LiS2O2Cl (Imm2)

LiS2O2Cl was built from KS2O2Cl (Imm2; itself made from KO4Cl by substitution) by replacing K by Li.

Structure relaxed by PBEsol in the program VASP. Also run on that structure: the hybrid HSE06@PBE (GPAW), rSCAN (VASP) and RPBE (GPAW).

Computing times, on virtual CPUs of a shared server
Method | k-points | One run
PBEsol (VASP) | 6×6×6 | not given
RPBE (GPAW) | 6×6×6 | 2 min on 2 CPUs
rSCAN (VASP) | 6×6×6 | not given
HSE06@PBE (GPAW) | 3×3×3 | 65 s on 2 CPUs
One run is the wall time to compute the 6-atom cell from scratch, at fixed geometry with those k-points, plus any analysis of its bands, orbitals and charges, which differs between methods.

The cell's proportions changed by 62% as it relaxed. The HSE06@PBE k-mesh misses a band edge, which was reached by a step of 0.17 eV along the PBEsol bands. The formation energy's elemental references include the S8 molecule. In PBEsol, the conduction edge lies off the points of symmetry and was only roughly located, which at times puts the electron mass 10% or more off.

The crystal is orthorhombic (Imm2). Its primitive cell in extended XYZ format, in Å:
6
Lattice="-2.6746 4.2209 2.8063 2.6746 -4.2209 2.8063 2.6746 4.2209 -2.8063" pbc="T T T"
O 1.498 4.221 -1.021
O 1.177 0 1.786
S 0 1.619 3.833
S 2.675 2.602 1.027
Cl 0 0 2.702
Li 0 0 0.092

Property | Method and value
Band gap (eV) | PBEsol gives 1.99, HSE06@PBE gives 3.41, rSCAN gives 2.34, RPBE gives 2.15
Formation energy (eV/atom) | PBEsol gives 0.144
Volume per atom (Å³) | PBEsol gives 21.12
Harmonic-mean electron mass (m_e) | PBEsol gives 2.105, rSCAN gives 2.112, RPBE gives 2.304
Harmonic-mean hole mass (m_e) | PBEsol gives 1.54, rSCAN gives 1.58, RPBE gives 1.67
Highest TO phonon at Γ (cm⁻¹) | PBEsol gives 929

In PBEsol the gap is indirect; the valence edge is mainly S p; the conduction edge is mainly S p. The machine-learned potential MACE-MPA-0+D3(BJ) has no result, as it relaxes the parent to another structure.

At 0 K, PBEsol finds it unstable against strain. In PBEsol it is unstable against its elements.